Relaxed structures: HfZr5N6

Shear strain was applied to HfZr5N6 between [010] and [100]. The strain is the decrease of the right angle between them, in hundredths of a radian. Indices refer to the conventional cell of the ordered crystal (Pmmm). On the cubic axes of the simpler crystal in which Zr and Hf aren't told apart, [010] is of the type <100> and [100] is of the type <110>. Only the atoms relaxed in the strained cells.

HfZr5N6 (Pmmm), +1.8% shear strain between [010] and [100], relaxed in PBEsol (VASP):
{"group": "P2/m", "cell": {"a": 3.211, "b": 9.647, "c": 4.545, "beta": 91.03}, "sites": [["Hf", "1c", 0, 0, 0.5], ["N", "1a", 0, 0, 0], ["N", "1h", 0.5, 0.5, 0.5], ["N", "2i", 0, 0.3339, 0], ["N", "2l", 0.5, 0.1614, 0.5], ["Zr", "1e", 0.5, 0.5, 0], ["Zr", "2j", 0.5, 0.1676, 0], ["Zr", "2k", 0, 0.3325, 0.5]]}

HfZr5N6 (Pmmm), +3.6% shear strain between [010] and [100], relaxed in PBEsol (VASP):
{"group": "P2/m", "cell": {"a": 3.211, "b": 9.647, "c": 4.545, "beta": 92.06}, "sites": [["Hf", "1c", 0, 0, 0.5], ["N", "1a", 0, 0, 0], ["N", "1h", 0.5, 0.5, 0.5], ["N", "2i", 0, 0.3338, 0], ["N", "2l", 0.5, 0.1614, 0.5], ["Zr", "1e", 0.5, 0.5, 0], ["Zr", "2j", 0.5, 0.1676, 0], ["Zr", "2k", 0, 0.3325, 0.5]]}

HfZr5N6 (Pmmm), +5.4% shear strain between [010] and [100], relaxed in PBEsol (VASP):
{"group": "P2/m", "cell": {"a": 3.212, "b": 9.647, "c": 4.546, "beta": 93.09}, "sites": [["Hf", "1c", 0, 0, 0.5], ["N", "1a", 0, 0, 0], ["N", "1h", 0.5, 0.5, 0.5], ["N", "2i", 0, 0.3338, 0], ["N", "2l", 0.5, 0.1615, 0.5], ["Zr", "1e", 0.5, 0.5, 0], ["Zr", "2j", 0.5, 0.1676, 0], ["Zr", "2k", 0, 0.3326, 0.5]]}
